Relaxed structures: VGaO3

Films of VGaO3 with (10-10) faces were cut to different thicknesses. Each has the bulk's composition, and bare surfaces. Indices refer to the conventional cell of the ordered crystal (P63/mmc). The in-plane lattice was held at the bulk's, and all atoms relaxed.

The (10-10) surface of VGaO3 (P63/mmc), 5.5 Å film, spin-polarized, relaxed in r2SCAN:
20
Lattice="3.2034 0 0 0 11.645 0 0 0 17.5615" pbc="T T F"
O 0 1.124 6.627
O 0 4.699 6.627
O 1.602 8.734 6.896
Ga 0 2.911 6.971
V 1.602 0.344 7.627
V 1.602 5.478 7.627
Ga 0 8.734 7.675
O 1.602 2.911 7.937
O 0 6.672 8.105
O 0 10.795 8.105
O 1.602 0.85 9.456
O 1.602 4.973 9.456
O 0 8.734 9.625
Ga 1.602 2.911 9.887
V 0 6.167 9.934
V 0 11.301 9.934
Ga 1.602 8.734 10.59
O 0 2.911 10.666
O 1.602 6.946 10.934
O 1.602 10.521 10.934

The (10-10) surface of VGaO3 (P63/mmc), 5.5 Å film, spin-polarized, relaxed in PBEsol:
20
Lattice="3.1603 0 0 0 11.8805 0 0 0 17.5615" pbc="T T F"
O 0 1.171 6.688
O 0 4.769 6.688
O 1.58 8.91 6.782
Ga 0 2.97 7.043
Ga 0 8.91 7.598
V 1.58 0.366 7.665
V 1.58 5.574 7.665
O 1.58 2.97 8.039
O 0 6.789 8.072
O 0 11.031 8.072
O 1.58 0.849 9.49
O 1.58 5.091 9.49
O 0 8.91 9.522
V 0 6.306 9.896
V 0 11.514 9.896
Ga 1.58 2.97 9.964
Ga 1.58 8.91 10.518
O 0 2.97 10.779
O 1.58 7.111 10.873
O 1.58 10.709 10.873

The (10-10) surface of VGaO3 (P63/mmc), 8.2 Å film, spin-polarized, relaxed in r2SCAN:
30
Lattice="3.2034 0 0 0 11.645 0 0 0 20.2984" pbc="T T F"
O 0 1.106 6.433
O 0 4.716 6.433
Ga 0 2.911 6.66
O 1.602 8.734 7.112
V 1.602 0.353 7.501
V 1.602 5.47 7.501
O 1.602 2.911 7.657
Ga 0 8.734 7.903
O 0 6.523 8.235
O 0 10.945 8.235
O 1.602 1.004 9.377
O 1.602 4.818 9.377
Ga 1.602 2.911 9.578
O 0 8.734 9.801
V 0 0 10.149
V 0 5.823 10.149
O 0 2.911 10.497
Ga 1.602 8.734 10.72
O 1.602 6.827 10.921
O 1.602 10.641 10.921
O 0 0.7 12.063
O 0 5.123 12.063
Ga 0 2.911 12.396
O 1.602 8.734 12.641
V 1.602 6.175 12.797
V 1.602 11.292 12.797
O 1.602 2.911 13.186
Ga 0 8.734 13.639
O 0 6.929 13.866
O 0 10.539 13.866

The (10-10) surface of VGaO3 (P63/mmc), 8.2 Å film, spin-polarized, relaxed in PBEsol:
30
Lattice="3.1603 0 0 0 11.8805 0 0 0 20.2984" pbc="T T F"
O 0 1.105 6.613
O 0 4.836 6.613
Ga 0 2.97 6.729
O 1.58 8.91 7.014
V 1.58 0.378 7.662
V 1.58 5.562 7.662
O 1.58 2.97 7.767
Ga 0 8.91 7.832
O 0 6.67 8.273
O 0 11.151 8.273
O 1.58 1.044 9.472
O 1.58 4.896 9.472
Ga 1.58 2.97 9.655
O 0 8.91 9.718
V 0 0 10.149
V 0 5.94 10.149
O 0 2.97 10.581
Ga 1.58 8.91 10.644
O 1.58 6.984 10.826
O 1.58 10.837 10.826
O 0 0.73 12.025
O 0 5.21 12.025
Ga 0 2.97 12.466
O 1.58 8.91 12.531
V 1.58 6.318 12.636
V 1.58 11.503 12.636
O 1.58 2.97 13.284
Ga 0 8.91 13.569
O 0 7.045 13.685
O 0 10.776 13.685

The (10-10) surface of VGaO3 (P63/mmc), 10.9 Å film, spin-polarized, relaxed in r2SCAN:
40
Lattice="3.2034 0 0 0 11.645 0 0 0 23.0353" pbc="T T F"
O 0 1.085 6.416
O 0 4.737 6.416
Ga 0 2.911 6.584
O 1.602 8.734 7.183
V 1.602 0.306 7.477
V 1.602 5.516 7.477
O 1.602 2.911 7.559
Ga 0 8.734 7.984
O 0 6.559 8.242
O 0 10.909 8.242
O 1.602 0.973 9.328
O 1.602 4.849 9.328
Ga 1.602 2.911 9.426
O 0 8.734 9.908
V 0 5.874 10.148
V 0 11.594 10.148
O 0 2.911 10.308
Ga 1.602 8.734 10.856
O 1.602 6.775 11.031
O 1.602 10.693 11.031
O 0 0.952 12.005
O 0 4.87 12.005
Ga 0 2.911 12.179
O 1.602 8.734 12.727
V 1.602 0.051 12.887
V 1.602 5.771 12.887
O 1.602 2.911 13.127
Ga 0 8.734 13.609
O 0 6.796 13.707
O 0 10.672 13.707
O 1.602 0.736 14.794
O 1.602 5.086 14.794
Ga 1.602 2.911 15.051
O 0 8.734 15.476
V 0 6.129 15.559
V 0 11.339 15.559
O 0 2.911 15.852
Ga 1.602 8.734 16.452
O 1.602 6.908 16.619
O 1.602 10.56 16.619

The (10-10) surface of VGaO3 (P63/mmc), 10.9 Å film, spin-polarized, relaxed in PBEsol (doubtful: this method may have relaxed the cell to another structure than the given one):
40
Lattice="3.1603 0 0 0 11.8805 0 0 0 23.0353" pbc="T T F"
Ga 0 2.97 6.279
O 0 0.858 6.787
O 0 5.083 6.787
O 1.58 8.91 7.244
O 1.58 2.97 7.49
V 1.58 0.296 7.664
V 1.58 5.644 7.664
Ga 0 8.91 8.078
O 0 6.831 8.45
O 0 10.99 8.45
Ga 1.58 2.97 9.321
O 1.58 1.003 9.426
O 1.58 4.937 9.426
O 0 8.91 10.02
V 0 6.012 10.148
V 0 11.809 10.148
O 0 2.97 10.255
Ga 1.58 8.91 10.939
O 1.58 6.877 11.046
O 1.58 10.944 11.046
O 0 0.937 11.989
O 0 5.004 11.989
Ga 0 2.97 12.097
O 1.58 8.91 12.78
V 1.58 0.072 12.888
V 1.58 5.869 12.888
O 1.58 2.97 13.015
O 0 6.943 13.61
O 0 10.877 13.61
Ga 0 8.91 13.715
O 1.58 0.891 14.585
O 1.58 5.049 14.585
Ga 1.58 2.97 14.957
V 0 6.236 15.372
V 0 11.585 15.372
O 0 8.91 15.545
O 0 2.97 15.792
O 1.58 6.798 16.248
O 1.58 11.023 16.248
Ga 1.58 8.91 16.756
